Crystal record: WTa5Ag2 (P-4m2)

This crystal was derived from WMo5Al2 (P-4m2) by replacing Mo by Ta, then replacing Al by Ag.

How was it computed?
The geometry is from r2SCAN (our DFT code, 500 eV cutoff) under symmetry constraints. Values from the hybrid HSE06 (our DFT code), PBEsol (our DFT code) and the machine-learned potential MACE-MPA-0 follow a separate relaxation.

Computing times, on virtual CPUs of a shared AMD EPYC server
Method | k-points | One run
r2SCAN (our DFT code) | 8×8×8 | 1.9 min on 1 CPU
r2SCAN (VASP) | 8×8×8 | not given
PBEsol (our DFT code) | 8×8×8 | 61 s on 1 CPU
MS2 (GPAW) | 8×8×8 | not given
rMS-RPBEl (VASP) | 8×8×8 | not given
HSE06 (our DFT code) | 7×7×7 | 54 s on 8 CPUs
HISS (our DFT code) | 7×7×7 | 59 s on 8 CPUs
MACE-MPA-0 | n/a | under 1 s on 1 CPU
One run is the wall time to compute the 8-atom cell from scratch, at fixed geometry with those k-points, plus any analysis of its bands, orbitals and charges, which differs between methods.

HSE06 tends to make a metal's bands too wide and its moments too large, so a GGA is often nearer to measurement. The density of states is a broadened average over interpolated bands, and can be 20% or more from the value at the Fermi level itself.

Where are the atoms?
{"space_group": "P-4m2 (No. 115)", "abc_angstrom": [5.196, 5.196, 5.156], "angles": [90, 90, 90], "sites": [["Ag", "2g", 0.5, 0, 0.2539], ["Ta", "1d", 0, 0, 0.5], ["Ta", "4k", 0.2511, 0.5, 0.2432], ["W", "1a", 0, 0, 0]]}

What is known of its stability?
At 0 K, PBEsol finds no imaginary vibration at the zone centre, though HSE06 finds it unstable against strain. In r2SCAN it is unstable against its elements.

What does the calculation predict?
Property | r2SCAN | HSE06 | PBEsol | MACE-MPA-0
Formation energy (eV/atom) | 0.328 | 0.365 | 0.275 | 0.289
Volume per atom (Å³) | 17.40 | 17.44 | 17.08 | 17.52
Bulk modulus (GPa) | 204 | n/a | 210 | 163
Density of states at E_F (states/eV per atom) | 1.34 | 0.96 | 1.40 | n/a
Shear modulus (GPa) | 51 | n/a | 57 | 60
Debye temperature from elasticity (K) | 236 | n/a | 247 | 253
Highest phonon at Γ (cm⁻¹) | n/a | 226 | 219 | 122

It has no band gap in r2SCAN, and the states at the Fermi level are mainly Ta d. It has none in HSE06 or HISS either.